Relaxed structures: Cd3SSe2

In Cd3SSe2, one S atom in 6 (site 1 of 2) was replaced by P, Cl or As. All runs used one cell of 36 atoms, in which the atoms and the lattice relaxed.

P substituting for S (site 1 of 2) in Cd3SSe2 (Cm), 1 in 6, spin-polarized, relaxed in PBEsol:
36
Lattice="2.6828 0 -9.7201 -7.8378 -6.363 0.0119 -7.8378 6.363 0.0119" pbc="T T T"
Cd -0.915 -2.112 -9.11
Cd -8.753 -0.009 -9.098
Cd -0.889 2.121 -9.144
Cd -4.667 -4.242 -8.551
Cd -4.676 0.001 -8.562
Cd -4.676 4.241 -8.562
Se -3.246 2.121 -7.951
Se -3.266 -2.11 -7.917
Se -11.104 -0.011 -7.905
S -6.915 -4.242 -7.368
S -6.9 -0.001 -7.38
S -6.9 4.243 -7.38
Cd -7.115 -2.112 -5.98
Cd 0.723 -0.009 -5.992
Cd -7.167 2.121 -5.951
Cd -2.763 2.121 -5.366
Cd -2.751 -2.161 -5.312
Cd -10.589 0.04 -5.3
S -9.347 -2.13 -4.76
S -1.509 0.009 -4.772
P -9.345 2.121 -4.755
Se -5.167 -2.105 -4.207
Se -13.005 -0.016 -4.195
Se -5.134 2.121 -4.234
Cd -5.348 -4.242 -2.689
Cd -5.364 0.019 -2.684
Cd -5.364 4.223 -2.684
Cd -8.964 -2.115 -2.271
Cd -1.126 -0.006 -2.283
Cd -9.027 2.121 -2.296
Se -7.667 -4.242 -1.454
Se -7.676 0.014 -1.454
Se -7.676 4.228 -1.454
Se -11.241 -2.116 -0.933
Se -3.403 -0.005 -0.945
Se -11.263 2.121 -0.892

Cl substituting for S (site 1 of 2) in Cd3SSe2 (Cm), 1 in 6, relaxed in r2SCAN:
36
Lattice="2.7227 0 -9.8739 -7.9526 -6.4639 0.0125 -7.9526 6.4639 0.0125" pbc="T T T"
Cd -0.919 -2.14 -9.282
Cd -8.871 -0.015 -9.269
Cd -0.963 2.155 -9.249
Cd -4.783 -4.309 -8.697
Cd -4.741 -0.014 -8.712
Cd -4.741 4.323 -8.712
Se -3.305 -2.174 -8.081
Se -11.257 0.019 -8.068
Se -3.344 2.155 -8.045
S -7.034 -4.309 -7.491
S -7.022 -0.019 -7.496
S -7.022 4.328 -7.496
Cd -7.002 2.155 -6.186
Cd -7.202 -2.168 -6.08
Cd 0.751 0.013 -6.092
Cd -2.92 -1.943 -5.504
Cd -10.873 -0.211 -5.492
Cd -2.806 2.155 -5.439
S -9.447 -2.175 -4.809
S -1.494 0.02 -4.821
Cl -9.487 2.155 -4.802
Se -5.229 -2.159 -4.268
Se -13.181 0.004 -4.256
Se -5.215 2.155 -4.254
Cd -5.435 -4.309 -2.723
Cd -5.421 -0.004 -2.718
Cd -5.421 4.313 -2.718
Cd -9.136 -2.183 -2.271
Cd -1.184 0.028 -2.284
Cd -9.068 2.155 -2.073
Se -7.77 -4.309 -1.482
Se -7.776 -0.035 -1.499
Se -7.776 4.344 -1.499
Se -11.421 -2.168 -0.923
Se -3.468 0.013 -0.936
Se -11.427 2.155 -0.927

Cl substituting for S (site 1 of 2) in Cd3SSe2 (Cm), 1 in 6, relaxed in PBEsol:
36
Lattice="2.7015 0 -9.7852 -7.8853 -6.404 0.0139 -7.8853 6.404 0.0139" pbc="T T T"
Cd -0.906 -2.12 -9.2
Cd -8.792 -0.014 -9.186
Cd -0.952 2.135 -9.164
Cd -4.744 -4.269 -8.613
Cd -4.703 -0.012 -8.627
Cd -4.703 4.282 -8.627
Se -3.275 -2.153 -8.013
Se -11.16 0.019 -8
Se -3.313 2.135 -7.973
S -6.975 -4.269 -7.42
S -6.962 -0.019 -7.424
S -6.962 4.288 -7.424
Cd -6.943 2.135 -6.126
Cd -7.141 -2.148 -6.023
Cd 0.744 0.014 -6.037
Cd -2.895 -1.923 -5.457
Cd -10.78 -0.211 -5.443
Cd -2.785 2.135 -5.39
S -9.365 -2.158 -4.766
S -1.48 0.024 -4.78
Cl -9.4 2.135 -4.762
Se -5.185 -2.138 -4.23
Se -13.07 0.004 -4.216
Se -5.169 2.135 -4.211
Cd -5.39 -4.269 -2.695
Cd -5.376 -0.006 -2.688
Cd -5.376 4.275 -2.688
Cd -9.058 -2.163 -2.253
Cd -1.173 0.028 -2.267
Cd -8.987 2.135 -2.062
Se -7.705 -4.269 -1.464
Se -7.709 -0.039 -1.479
Se -7.709 4.308 -1.479
Se -11.321 -2.15 -0.913
Se -3.436 0.015 -0.927
Se -11.328 2.135 -0.919

As substituting for S (site 1 of 2) in Cd3SSe2 (Cm), 1 in 6, spin-polarized, relaxed in r2SCAN:
36
Lattice="2.7511 0 -9.8475 -7.8825 -6.4693 0.055 -7.8825 6.4693 0.055" pbc="T T T"
Cd -0.891 -2.105 -9.212
Cd -8.774 -0.052 -9.157
Cd -0.858 2.156 -9.249
Cd -4.635 -0.017 -8.677
Cd -4.635 4.33 -8.677
Cd -4.623 -4.313 -8.601
Se -3.231 -2.144 -7.954
Se -3.241 2.156 -8.049
Se -11.114 -0.013 -7.899
S -6.875 -0.045 -7.458
S -6.875 4.358 -7.458
S -6.901 -4.313 -7.421
Cd 0.796 0.007 -6.073
Cd -7.116 2.156 -6.141
Cd -7.086 -2.164 -6.018
Cd -2.789 2.156 -5.441
Cd -2.715 -2.052 -5.323
Cd -10.597 -0.104 -5.269
S -1.446 0.083 -4.8
As -9.35 2.156 -4.778
S -9.328 -2.239 -4.746
Se -5.18 2.156 -4.274
Se -5.147 -2.146 -4.204
Se -13.03 -0.011 -4.149
Cd -5.376 -4.313 -2.692
Cd -5.405 0.028 -2.712
Cd -5.405 4.285 -2.712
Cd -1.132 0.021 -2.272
Cd -9.014 -2.177 -2.217
Cd -9.17 2.156 -2.142
Se -7.737 0.015 -1.467
Se -7.737 4.298 -1.467
Se -7.691 -4.313 -1.4
Se -11.321 -2.166 -0.885
Se -3.439 0.01 -0.94
Se -11.392 2.156 -0.761

As substituting for S (site 1 of 2) in Cd3SSe2 (Cm), 1 in 6, spin-polarized, relaxed in PBEsol (doubtful):
36
Lattice="2.7183 0 -9.7369 -7.8586 -6.3798 0.0348 -7.8586 6.3798 0.0348" pbc="T T T"
Cd -0.867 2.127 -9.153
Cd -0.893 -2.105 -9.108
Cd -8.751 -0.022 -9.074
Cd -4.653 -0.006 -8.57
Cd -4.653 4.259 -8.57
Cd -4.659 -4.253 -8.54
Se -3.231 2.127 -7.962
Se -3.247 -2.119 -7.917
Se -11.106 -0.008 -7.882
S -6.909 -4.253 -7.356
S -6.876 -0.017 -7.382
S -6.876 4.27 -7.382
Cd -7.115 -2.118 -5.972
Cd 0.743 -0.009 -6.007
Cd -7.099 2.127 -5.986
Cd -2.753 2.127 -5.374
Cd -2.787 -2.09 -5.304
Cd -10.646 -0.036 -5.269
S -1.485 0.028 -4.771
As -9.346 2.127 -4.75
S -9.343 -2.155 -4.736
Se -5.184 -2.106 -4.182
Se -5.113 2.127 -4.22
Se -13.043 -0.021 -4.147
Cd -5.36 -4.253 -2.675
Cd -5.376 0.029 -2.669
Cd -5.376 4.225 -2.669
Cd -1.128 0.004 -2.275
Cd -8.987 -2.13 -2.241
Cd -9.075 2.127 -2.188
Se -7.68 -4.253 -1.429
Se -7.692 0.008 -1.444
Se -7.692 4.246 -1.444
Se -11.267 -2.123 -0.901
Se -3.408 -0.004 -0.936
Se -11.317 2.127 -0.83
